Al5RhPt2 (P3m1)

Al5RhPt2 was built from Ru5RhPt2 (P3m1; itself made from Ru by substitution) by replacing Ru by Fe, then replacing Fe by Al.

Method
We optimised the atoms and lattice with plane-wave r2SCAN in VASP, keeping the symmetry. For comparison we relaxed it with the machine-learned potential MACE-MPA-0.

Computing times, on virtual CPUs of a shared Intel Xeon server
Method | k-points | One run
r2SCAN (VASP) | 14×14×2 | not given
r2SCAN-L (VASP) | 14×14×2 | not given
MACE-MPA-0 | n/a | under 1 s on 1 CPU
PBEsol+DMFT (w2dynamics) | 16×16×2 | 5.8 min on 8 CPUs
One run is the wall time to compute the 8-atom cell from scratch, at fixed geometry with those k-points, plus any analysis of its bands, orbitals and charges, which differs between methods. DMFT's k-points and times are for primitive cells, which can have fewer atoms, and one run covers its bands and all the iterations of its loop.

The density of states is a broadened average over interpolated bands, and can be 20% or more from the value at the Fermi level itself.

Properties
Property | Method and value
Formation energy (eV/atom) | r2SCAN gives −0.460, MACE-MPA-0 gives −0.455
Volume per atom (Å³) | r2SCAN gives 15.14, MACE-MPA-0 gives 15.31
Bulk modulus (GPa) | MACE-MPA-0 gives 115
Density of states at E_F (states/eV per atom) | r2SCAN gives 0.40

It has no band gap in r2SCAN, and the states at the Fermi level are mainly Rh d and Pt d. Dynamical mean-field theory (PBEsol+DMFT in w2dynamics; U = 4.5 eV and J = 0.67 eV on Rh d) describes the paramagnet at 600 K. Such results depend on U and J. The paramagnet is a Fermi liquid. It has a mass enhancement of 1.0 and no large unscreened d moment.

Stability
At 0 K, MACE-MPA-0 finds no imaginary vibration in a supercell of 32 atoms.

Structure
{"space_group": "P3m1 (No. 156)", "abc_angstrom": [2.892, 2.892, 16.718], "angles": [90, 90, 120], "sites": [["Al", "1c", 0.6667, 0.3333, 0.1737], ["Al", "1b", 0.3333, 0.6667, 0.308], ["Al", "1c", 0.6667, 0.3333, 0.4425], ["Al", "1b", 0.3333, 0.6667, 0.8131], ["Al", "1c", 0.6667, 0.3333, 0.9472], ["Rh", "1b", 0.3333, 0.6667, 0.0607], ["Pt", "1b", 0.3333, 0.6667, 0.5548], ["Pt", "1c", 0.6667, 0.3333, 0.7]]}